Relaxed structures: Mg2AuInS4

Biaxial strain was applied to Mg2AuInS4 in the (001) plane. Positive strain is tensile. The atoms and the rest of the lattice relaxed, so that the only stress is the imposed one.

Mg2AuInS4 (I-42m), unstable to distortion according to a learned potential, relaxed in PBEsol (VASP):
{"group": "I-42m", "cell": {"a": 5.745, "c": 11.132}, "sites": [["Au", "2a", 0, 0, 0], ["In", "2b", 0, 0, 0.5], ["Mg", "4d", 0, 0.5, 0.25], ["S", "8i", 0.2482, 0.2482, 0.6278]]}

Mg2AuInS4 (I-42m), unstable to distortion according to a learned potential, relaxed in r2SCAN (VASP):
{"group": "I-42m", "cell": {"a": 5.766, "c": 11.203}, "sites": [["Au", "2a", 0, 0, 0], ["In", "2b", 0, 0, 0.5], ["Mg", "4d", 0, 0.5, 0.25], ["S", "8i", 0.2456, 0.2456, 0.6293]]}

Mg2AuInS4 (I-42m), +1% biaxial strain in the (001) plane, relaxed in HSE06 (VASP):
{"group": "I-42m", "cell": {"a": 5.825, "c": 11.061}, "sites": [["Au", "2a", 0, 0, 0], ["In", "2b", 0, 0, 0.5], ["Mg", "4d", 0, 0.5, 0.25], ["S", "8i", 0.2445, 0.2445, 0.6292]]}

Mg2AuInS4 (I-42m), +1% biaxial strain in the (001) plane, relaxed in PBEsol (VASP):
{"group": "I-42m", "cell": {"a": 5.802, "c": 10.958}, "sites": [["Au", "2a", 0, 0, 0], ["In", "2b", 0, 0, 0.5], ["Mg", "4d", 0, 0.5, 0.25], ["S", "8i", 0.248, 0.248, 0.628]]}

Mg2AuInS4 (I-42m), +1% biaxial strain in the (001) plane, relaxed in r2SCAN (VASP):
{"group": "I-42m", "cell": {"a": 5.824, "c": 11.034}, "sites": [["Au", "2a", 0, 0, 0], ["In", "2b", 0, 0, 0.5], ["Mg", "4d", 0, 0.5, 0.25], ["S", "8i", 0.2454, 0.2454, 0.6295]]}

Mg2AuInS4 (I-42m), +2% biaxial strain in the (001) plane, relaxed in HSE06 (VASP):
{"group": "I-42m", "cell": {"a": 5.883, "c": 10.894}, "sites": [["Au", "2a", 0, 0, 0], ["In", "2b", 0, 0, 0.5], ["Mg", "4d", 0, 0.5, 0.25], ["S", "8i", 0.2443, 0.2443, 0.6293]]}

Mg2AuInS4 (I-42m), +2% biaxial strain in the (001) plane, relaxed in PBEsol (VASP):
{"group": "I-42m", "cell": {"a": 5.86, "c": 10.781}, "sites": [["Au", "2a", 0, 0, 0], ["In", "2b", 0, 0, 0.5], ["Mg", "4d", 0, 0.5, 0.25], ["S", "8i", 0.2479, 0.2479, 0.6281]]}

Mg2AuInS4 (I-42m), +2% biaxial strain in the (001) plane, relaxed in r2SCAN (VASP):
{"group": "I-42m", "cell": {"a": 5.881, "c": 10.861}, "sites": [["Au", "2a", 0, 0, 0], ["In", "2b", 0, 0, 0.5], ["Mg", "4d", 0, 0.5, 0.25], ["S", "8i", 0.2452, 0.2452, 0.6296]]}

Mg2AuInS4 (I-42m), +3% biaxial strain in the (001) plane, relaxed in HSE06 (VASP):
{"group": "I-42m", "cell": {"a": 5.94, "c": 10.723}, "sites": [["Au", "2a", 0, 0, 0], ["In", "2b", 0, 0, 0.5], ["Mg", "4d", 0, 0.5, 0.25], ["S", "8i", 0.244, 0.244, 0.6295]]}

Mg2AuInS4 (I-42m), +3% biaxial strain in the (001) plane, relaxed in PBEsol (VASP):
{"group": "I-42m", "cell": {"a": 5.917, "c": 10.6}, "sites": [["Au", "2a", 0, 0, 0], ["In", "2b", 0, 0, 0.5], ["Mg", "4d", 0, 0.5, 0.25], ["S", "8i", 0.2477, 0.2477, 0.6283]]}

Mg2AuInS4 (I-42m), +3% biaxial strain in the (001) plane, relaxed in r2SCAN (VASP):
{"group": "I-42m", "cell": {"a": 5.939, "c": 10.684}, "sites": [["Au", "2a", 0, 0, 0], ["In", "2b", 0, 0, 0.5], ["Mg", "4d", 0, 0.5, 0.25], ["S", "8i", 0.245, 0.245, 0.6298]]}

Mg2AuInS4 (I-42m), +3% biaxial strain in the (001) plane, other dimensions held, relaxed in HSE06 (VASP):
{"group": "I-42m", "cell": {"a": 5.94, "c": 11.227}, "sites": [["Au", "2a", 0, 0, 0], ["In", "2b", 0, 0, 0.5], ["Mg", "4d", 0, 0.5, 0.25], ["S", "8i", 0.243, 0.243, 0.6286]]}

Mg2AuInS4 (I-42m), +3% biaxial strain in the (001) plane, other dimensions held, relaxed in PBEsol (VASP):
{"group": "I-42m", "cell": {"a": 5.917, "c": 11.132}, "sites": [["Au", "2a", 0, 0, 0], ["In", "2b", 0, 0, 0.5], ["Mg", "4d", 0, 0.5, 0.25], ["S", "8i", 0.2472, 0.2472, 0.6271]]}

Mg2AuInS4 (I-42m), +3% biaxial strain in the (001) plane, other dimensions held, relaxed in r2SCAN (VASP):
{"group": "I-42m", "cell": {"a": 5.939, "c": 11.204}, "sites": [["Au", "2a", 0, 0, 0], ["In", "2b", 0, 0, 0.5], ["Mg", "4d", 0, 0.5, 0.25], ["S", "8i", 0.244, 0.244, 0.6289]]}
